Crystal record: Na4NiO3 (Cc)

The starting structure is that of Na4CoO3 (Cc), with Co replaced by Ni.

VASP relaxed the atoms and the lattice in PBE+U, with PBE PAW potentials (O, Na_pv, Ni_pv), a 520 eV cutoff, Gaussian smearing of 0.05 eV, U = 6.2 eV on Ni d and 5×5×3 k-points along the computed cell's own vectors. r2SCAN was run once at that geometry, with no U, from the same starting spins. The spins are collinear and spin–orbit coupling is left out, so no moment has an orbital part. An atom's moment is the part within a sphere round it, so the atoms' moments needn't add up to the cell's. In a test, such moments on V to Ni lay typically 0.2 to 0.4 μB from measured ordered moments. In a test, a search of spin orders like the one below ended with antiparallel spins for three in four known antiferromagnets, and with parallel ones for seven in eight ferromagnets.

Computing times, on virtual CPUs of a shared server
Method | k-points | Work | Runs | Total CPU time
PBE+U (VASP) | 5×5×3 | 1 cell of 16 atoms, relaxed | 6 | 2.9 h
r2SCAN (VASP) | 5×5×3 | 1 cell of 16 atoms, fixed geometry | 1 | 78 min
A total includes any relaxation, mostly from another method's geometry, and further runs for band edges, spin states, other properties or references, whose cells and meshes can differ.

The PBE+U formation energy is against the pure elements, each relaxed by the same method but with no U on Ni. It includes the fitted corrections of Wang et al. (2021) that the Materials Project uses: −0.687 eV for each O and −2.541 eV for each Ni. In a test on known compounds, such values lay typically 0.05 eV per atom from measured enthalpies, and over 0.18 in one case of ten. It doesn't show whether the crystal is stable against other compounds.

The crystal is monoclinic (Cc). Its 16-atom cell in fractional coordinates:
a, b, c = 6.25, 6.25, 8.154 Å; α, β, γ = 111.2°, 111.2°, 55.21°
O 0.6909 0.6908 0.5444
O 0.2649 0.3622 0.7366
O 0.0329 0.9998 0.7666
O 0.9998 0.0329 0.2666
O 0.3622 0.2649 0.2366
O 0.6908 0.6909 0.0444
Na 0.2408 0.9259 0.0638
Na 0.3226 0.6586 0.3834
Na 0.4361 0.1045 0.478
Na 0.4714 0.8944 0.7868
Na 0.9259 0.2408 0.5638
Na 0.1045 0.4361 0.978
Na 0.6586 0.3226 0.8834
Na 0.8944 0.4714 0.2868
Ni 0.6984 0.0007 0.1856
Ni 0.0007 0.6984 0.6856

Spin moments in μB, in the same order of atoms:
PBE+U: 0.11 0.11 0.10 0.10 0.11 0.11 0.00 0.00 0.00 0.00 0.00 0.00 0.00 0.00 1.63 1.63
r2SCAN: 0.15 0.16 0.15 0.15 0.16 0.15 0.00 0.00 0.00 0.00 0.00 0.00 0.00 0.00 1.50 1.50

Property | Method and value
Net spin moment of the 16-atom cell | PBE+U gives 4.00 μB, r2SCAN gives 4.00 μB
Formation energy | PBE+U gives −1.377 eV/atom
Volume | PBE+U gives 14.93 Å³ per atom

In PBE+U the state given has parallel spins, and a gap at the computed k-points. Its spins started with sizes of 3 μB on Ni. The crystal was first relaxed from a start with parallel spins, and one other pattern of signs was then tried at that geometry. The first state is the one given. The other had antiparallel spins that cancel, and lay within 1 meV per atom of Ni of it, above or below. So small a difference leaves the true order open. The relaxation kept the symmetry of the atoms and their starting spins. Any distortions of under 0.02 Å were then averaged out.